Relaxed structures: SnSi3C2Ge2

A uniaxial stress strained SnSi3C2Ge2 along [100]. Positive strain is tensile. Indices refer to the conventional cell of the ordered crystal (Cm). The atoms and the rest of the lattice relaxed, so that the only stress is the imposed one.

SnSi3C2Ge2 (Cm), -2% uniaxial strain along [100], relaxed in PBE (GPAW):
{"group": "Cm", "cell": {"a": 11.768, "b": 3.631, "c": 6.392, "beta": 98.55}, "sites": [["C", "2a", 0.0491, 0.5, 0.2089], ["C", "2a", 0.318, 0, 0.4387], ["Ge", "2a", 0.0612, 0, 0.687], ["Ge", "2a", 0.3195, 0.5, 0.9212], ["Si", "2a", 0.0165, 0, 0.0523], ["Si", "2a", 0.264, 0, 0.7005], ["Si", "2a", 0.4816, 0, 0.4675], ["Sn", "2a", 0.24, 0.5, 0.274]]}

SnSi3C2Ge2 (Cm), -1% uniaxial strain along [100], relaxed in PBE (GPAW):
{"group": "Cm", "cell": {"a": 11.888, "b": 3.627, "c": 6.376, "beta": 98.69}, "sites": [["C", "2a", 0.0493, 0.5, 0.2089], ["C", "2a", 0.3184, 0, 0.4389], ["Ge", "2a", 0.0618, 0, 0.6867], ["Ge", "2a", 0.3201, 0.5, 0.9218], ["Si", "2a", 0.0162, 0, 0.0519], ["Si", "2a", 0.2637, 0, 0.7006], ["Si", "2a", 0.4811, 0, 0.4675], ["Sn", "2a", 0.2395, 0.5, 0.2737]]}

SnSi3C2Ge2 (Cm), +1% uniaxial strain along [100], relaxed in PBE (GPAW):
{"group": "Cm", "cell": {"a": 12.128, "b": 3.62, "c": 6.35, "beta": 98.98}, "sites": [["C", "2a", 0.0495, 0.5, 0.2089], ["C", "2a", 0.3189, 0, 0.4395], ["Ge", "2a", 0.0628, 0, 0.6862], ["Ge", "2a", 0.3211, 0.5, 0.923], ["Si", "2a", 0.0155, 0, 0.0511], ["Si", "2a", 0.2633, 0, 0.7007], ["Si", "2a", 0.4803, 0, 0.4675], ["Sn", "2a", 0.2386, 0.5, 0.2732]]}

SnSi3C2Ge2 (Cm), +2% uniaxial strain along [100], relaxed in PBE (GPAW):
{"group": "Cm", "cell": {"a": 12.248, "b": 3.616, "c": 6.339, "beta": 99.12}, "sites": [["C", "2a", 0.1809, 0.5, 0.5602], ["C", "2a", 0.4505, 0, 0.7912], ["Ge", "2a", 0.1784, 0, 0.0764], ["Ge", "2a", 0.4368, 0.5, 0.3139], ["Si", "2a", 0.0201, 0.5, 0.5327], ["Si", "2a", 0.2368, 0.5, 0.2993], ["Si", "2a", 0.4848, 0.5, 0.9493], ["Sn", "2a", 0.2618, 0, 0.7271]]}

SnSi3C2Ge2 (Cm), +2% uniaxial strain along [100], other dimensions held, relaxed in PBE (GPAW):
{"group": "Cm", "cell": {"a": 12.248, "b": 3.624, "c": 6.365, "beta": 99.01}, "sites": [["C", "2a", 0.1808, 0.5, 0.5598], ["C", "2a", 0.4506, 0, 0.7911], ["Ge", "2a", 0.1786, 0, 0.0766], ["Ge", "2a", 0.4369, 0.5, 0.3143], ["Si", "2a", 0.0199, 0.5, 0.5328], ["Si", "2a", 0.2367, 0.5, 0.2992], ["Si", "2a", 0.4849, 0.5, 0.9495], ["Sn", "2a", 0.2616, 0, 0.7268]]}
